NbMo2Pt2Si6 (Cm)

This crystal was derived from NbMo2Pt2Al6 (Cm; itself made from Mo3Al8 by substitution) by replacing Al by Si.

The geometry is from r2SCAN (our DFT code, 500 eV cutoff) under symmetry constraints. Values from the hybrid HSE06 (our DFT code), PBEsol (our DFT code) and the machine-learned potential PET-OMat-S follow a separate relaxation.

Computing times, on virtual CPUs of a shared AMD EPYC server
Method | k-points | One run
r2SCAN (our DFT code) | 9×9×3 | 2.3 min on 1 CPU
r2SCAN (GPAW) | 9×9×3 | not given
PBEsol (our DFT code) | 9×9×3 | 85 s on 1 CPU
r2SCAN+SOC (our DFT code) | 9×9×3 | 2.6 min on 2 CPUs
HSE06 (our DFT code) | 9×9×3 | 96 s on 6 CPUs
PET-OMat-S | n/a | under 1 s on 1 CPU
One run is the wall time to compute the 11-atom cell from scratch, at fixed geometry with those k-points, plus any analysis of its bands, orbitals and charges, which differs between methods.

The cell's proportions changed by 27% as it relaxed. HSE06 tends to make a metal's bands too wide and its moments too large, so a GGA is often nearer to measurement. The density of states is a broadened average over interpolated bands, and can be 20% or more from the value at the Fermi level itself.

Property | Method and value
Formation energy (eV/atom) | r2SCAN gives −0.327, HSE06 gives −0.398, PBEsol gives −0.433, PET-OMat-S gives −0.362
Volume per atom (Å³) | r2SCAN gives 14.44, HSE06 gives 14.31, PBEsol gives 14.26, PET-OMat-S gives 14.64
Bulk modulus (GPa) | PET-OMat-S gives 180
Density of states within 0.4 eV of E_F (states/eV per atom) | r2SCAN gives 0.47, HSE06 gives 0.35, PBEsol gives 0.51

It has no band gap in r2SCAN. It has none in HSE06 either.

At 0 K, PET-OMat-S finds no imaginary vibration in a supercell of 44 atoms.

data_NbMo2Pt2Si6
_symmetry_space_group_name_H-M 'Cm'
_symmetry_Int_Tables_number 8
_cell_length_a 8.852
_cell_length_b 3.322
_cell_length_c 11.137
_cell_angle_alpha 90
_cell_angle_beta 104.08
_cell_angle_gamma 90
loop_
_atom_site_label
_atom_site_fract_x
_atom_site_fract_y
_atom_site_fract_z
Si1 0.2173 0 0.9141
Si2 0.7077 0 0.0861
Si3 0.4491 0 0.1972
Si4 0.7953 0 0.7746
Si5 0.4042 0 0.5491
Si6 0.684 0 0.4452
Nb1 0.9649 0 0.0031
Mo1 0.1501 0 0.6206
Mo2 0.9486 0 0.3908
Pt1 0.4968 0 0.7729
Pt2 0.182 0 0.2465